Crystal record: Cu3MnO4 (Cmmm)

Cu3MnO4 was built from Mg3MnO4 (Pmmm) by replacing Mg by Cu.

How was it computed?
The geometry is from PBEsol (420 eV cutoff) under symmetry constraints. Values from r2SCAN follow a separate relaxation.

Computing times, on virtual CPUs of a shared Intel Xeon server
Method | k-points | One run
PBEsol | 6×6×5 | 3 min on 1 CPU
r2SCAN | 6×6×5 | 2.3 min on 1 CPU
One run is the wall time to compute the 16-atom cell from scratch, at fixed geometry with those k-points, plus any analysis of its bands, orbitals and charges, which differs between methods.

The cell's proportions changed by 43% as it relaxed. A machine-learned potential finds that this structure, once disturbed, distorts and gains at least 49 meV per atom. PBEsol often misses the gap of magnetic compounds like this one. The formation energy's elemental references include antiferromagnetic fcc Mn. The density of states is a broadened average over interpolated bands, and can be 20% or more from the value at the Fermi level itself. Bulk Cu3MnO4 was computed with one antiparallel order, which can lower its symmetry. At its relaxed geometry under PBEsol, the parallel order ends about 75 meV per magnetic atom higher, and no other order was tried.

What does the calculation predict?
Formation energy (eV/atom): PBEsol gives −0.785, r2SCAN gives −0.959
Spin moment per atom (μB): PBEsol gives 0.10, r2SCAN gives 0.12
Volume per atom (Å³): PBEsol gives 9.84, r2SCAN gives 9.98
Density of states within 0.4 eV of E_F (states/eV per atom): PBEsol gives 0.66, r2SCAN gives 0.43

It has no band gap in PBEsol, and the states at the Fermi level are mainly Cu d and O p. The hybrid HISS in a DFT program has no result, as it relaxes the crystal to another structure. The hybrid HSE06 in a DFT program has no result, as it relaxes the crystal to another structure.

What is known of its stability?
At 0 K, PBEsol finds a vibration that is very soft or unstable.

Where are the atoms?
data_Cu3MnO4
_symmetry_space_group_name_H-M 'Cmmm'
_symmetry_Int_Tables_number 65
_cell_length_a 5.782
_cell_length_b 7.314
_cell_length_c 7.447
_cell_angle_alpha 90
_cell_angle_beta 90
_cell_angle_gamma 90
loop_
_atom_site_label
_atom_site_fract_x
_atom_site_fract_y
_atom_site_fract_z
O1 0 0.25 0
O2 0 0.2502 0.5
O3 0.2496 0 0.3243
Cu1 0 0 0
Cu2 0.25 0.25 0.2262
Mn1 0 0 0.5
Cu3 0 0.5 0
Mn2 0 0.5 0.5